Relaxed structures: NiCo2S4

Biaxial strain was applied to NiCo2S4 in the (001) plane. Positive strain is tensile. Indices refer to the conventional cell of the ordered crystal (Fd-3m). The atoms and the rest of the lattice relaxed, so that the only stress is the imposed one.

NiCo2S4 (Fd-3m), -0.75% biaxial strain in the (001) plane, relaxed in PBEsol (VASP):
{"group": "I4_1/amd", "origin": 2, "cell": {"a": 6.454, "c": 9.257}, "sites": [["Co", "8c", 0, 0, 0], ["Ni", "4b", 0, 0.25, 0.375], ["S", "16h", 0, 0.0164, 0.7606]]}

NiCo2S4 (Fd-3m), +0.75% biaxial strain in the (001) plane, relaxed in PBEsol (VASP):
{"group": "I4_1/amd", "origin": 2, "cell": {"a": 6.551, "c": 9.136}, "sites": [["Co", "8c", 0, 0, 0], ["Ni", "4b", 0, 0.25, 0.375], ["S", "16h", 0, 0.02, 0.7576]]}

NiCo2S4 (Fd-3m), +1.5% biaxial strain in the (001) plane, relaxed in PBEsol (VASP):
{"group": "I4_1/amd", "origin": 2, "cell": {"a": 6.6, "c": 9.074}, "sites": [["Co", "8c", 0, 0, 0], ["Ni", "4b", 0, 0.25, 0.375], ["S", "16h", 0, 0.0219, 0.7561]]}

NiCo2S4 (Fd-3m), +1.5% biaxial strain in the (001) plane, other dimensions held, relaxed in PBEsol (VASP):
{"group": "I4_1/amd", "origin": 2, "cell": {"a": 6.6, "c": 9.196}, "sites": [["Co", "8c", 0, 0, 0], ["Ni", "4b", 0, 0.25, 0.375], ["S", "16h", 0, 0.0206, 0.7578]]}
